Crystal record: AgCu7 (R-3m)

The starting structure is a calculated one from the Open Quantum Materials Database.

How was it computed?
We optimised the atoms and lattice with plane-wave r2SCAN in VASP, keeping the symmetry. For comparison we relaxed it with the machine-learned potential SevenNet-l3i5.

Computing times, on virtual CPUs of a shared Intel Xeon server
Method | k-points | One run
r2SCAN (VASP) | 16×16×16 | 5.3 min on 16 CPUs
mBEEF (VASP) | 16×16×16 | 6.7 min on 16 CPUs
SevenNet-l3i5 | n/a | under 1 s on 1 CPU
One run is the wall time to compute the 8-atom cell from scratch, at fixed geometry with those k-points, plus any analysis of its bands, orbitals and charges, which differs between methods.

The density of states is a broadened average over interpolated bands, and can be 20% or more from the value at the Fermi level itself.

Where are the atoms?
The crystal is trigonal (R-3m). Its primitive cell in POSCAR format:
AgCu7
1.0
-2.6111 0 0
1.3055 -2.2612 0
1.3055 0.7537 16.7113
Cu Ag
7 1
Direct
0 0 0
0.2414 0.1207 0.3621
0.7586 0.8793 0.6379
0.5055 0.2527 0.7582
0.4945 0.7473 0.2418
0.7473 0.3737 0.121
0.2527 0.6263 0.879
0 0.5 0.5

What does the calculation predict?
Method | Formation energy (eV/atom) | Volume per atom (Å³) | Bulk modulus (GPa) | Density of states at E_F (states/eV per atom)
r2SCAN | 0.070 | 12.33 | n/a | 0.28
SevenNet-l3i5 | 0.063 | 12.73 | 134 | n/a

It has no band gap in r2SCAN, and the states at the Fermi level are mainly Cu d and Cu p.

What is known of its stability?
At 0 K, SevenNet-l3i5 finds no imaginary vibration at the zone centre. In r2SCAN it is unstable against its elements.